Sc2CuNi5Ge (Cm)

This crystal was derived from Sc2Ni6Ge (C2/m) by replacing 16.7% of the Ni by Cu in an ordered pattern.

We optimised the atoms and lattice with plane-wave r2SCAN in VASP, keeping the symmetry. For comparison we relaxed it with the machine-learned potential SevenNet-0.

Computing times, on virtual CPUs of a shared Intel Xeon server
Method | k-points | One run
r2SCAN (VASP) | 8×8×6 | not given
r2SCAN (GPAW) | 8×8×6 | 13 min on 8 CPUs
SevenNet-0 | n/a | under 1 s on 1 CPU
One run is the wall time to compute the 9-atom cell from scratch, at fixed geometry with those k-points, plus any analysis of its bands, orbitals and charges, which differs between methods.

The properties listed below are for a state with no moment on Ni. The density of states is a broadened average over interpolated bands, and can be 20% or more from the value at the Fermi level itself.

Method | Formation energy (eV/atom) | Volume per atom (Å³) | Bulk modulus (GPa) | Density of states within 0.4 eV of E_F (states/eV per atom)
r2SCAN | −0.409 | 13.39 | n/a | 0.62
SevenNet-0 | −0.451 | 13.71 | 139 | n/a

It has no band gap in r2SCAN, and the states at the Fermi level are mainly Ni d.

At 0 K, SevenNet-0 finds no imaginary vibration in a supercell of 72 atoms. Its r2SCAN energy of mixing from Sc2Ni6Ge and Sc2Cu6Ge in the C2/m structure is +7 meV/atom.

The crystal is monoclinic (Cm). Its primitive cell in JSON:
{"lattice_angstrom": [[4.2856, -2.5569, 0.0036], [4.2856, 2.5569, 0.0036], [-1.2372, 0.0, 5.4995]], "species": ["Sc", "Sc", "Cu", "Ni", "Ni", "Ni", "Ni", "Ni", "Ge"], "fractional": [[0.356, 0.356, 0.1639], [0.6479, 0.6479, 0.8568], [0.1258, 0.1258, 0.6716], [0.8705, 0.8705, 0.3185], [0.8656, 0.3947, 0.3275], [0.1337, 0.6089, 0.6661], [0.6089, 0.1337, 0.6661], [0.3947, 0.8656, 0.3275], [0.9969, 0.9969, 0.002]]}